V2CuAl (P3m1)

V2CuAl was built from Ti2CuAl (P3m1; itself made from Ti by substitution) by replacing Ti by V.

We optimised the atoms and lattice with plane-wave PBE in Quantum ESPRESSO, keeping the symmetry. For comparison we relaxed it with the machine-learned potential SevenNet-0.

Computing times, on virtual CPUs of a shared server
Method | k-points | One run
PBE (Quantum ESPRESSO) | 14×14×4 | 96 s on 2 CPUs
r2SCAN (VASP) | 14×14×4 | not given
SevenNet-0 | n/a | under 1 s on 1 CPU
One run is the wall time to compute the 4-atom cell from scratch, at fixed geometry with those k-points, plus any analysis of its bands, orbitals and charges, which differs between methods.

A machine-learned potential finds that this structure, once disturbed, distorts and gains at least 106 meV per atom. The plasma energy is the unscreened one, from the bands' slopes on the Fermi surface, which was sampled on a fine grid of its own, and not on the k-mesh. It is not the plasmon's energy, which is shifted by transitions between bands. Among metals that have been measured, Drude fits to optical data mostly come within 10% of such values for simple and noble metals. They are up to about 40% lower for transition metals and their compounds, and lower still for strongly correlated ones. The mean over directions is a root mean square. The product ρλ of resistivity and mean free path follows from the Fermi surface alone, which was sampled on a fine grid of its own, and not on the k-mesh. It assumes one mean free path λ for all electrons, and gives neither ρ nor λ by itself. The smaller it is, the less resistivity a thin film's or wire's surfaces add. As a guide to real films it is rough: among metals that have been measured, fits to resistivity against thickness match it for some, and are larger for most, at times tenfold. The mean over directions is a harmonic one.

Property | Method and value
Formation energy (eV/atom) | PBE gives 0.038, SevenNet-0 gives −0.040
Volume per atom (Å³) | PBE gives 13.64, SevenNet-0 gives 13.86
Drude plasma energy (mean over directions), in eV | PBE gives 3.68
Resistivity times mean free path, ρλ (mean over directions), in 10⁻¹⁶ Ω m² | PBE gives 10.2

It has no band gap in PBE, and the states at the Fermi level are mainly V d.

At 0 K, SevenNet-0 finds almost no stiffness against one strain. In PBE it is unstable against its elements.

The crystal is trigonal (P3m1). Its primitive cell in JSON:
{"lattice_angstrom": [[2.6709, 0.0, 0.0], [-1.3354, 2.3131, 0.0], [0.0, 0.0, 8.8314]], "species": ["Al", "V", "V", "Cu"], "fractional": [[0.3333, 0.6667, 0.1323], [0.3333, 0.6667, 0.6182], [0.6667, 0.3333, 0.8794], [0.6667, 0.3333, 0.3701]]}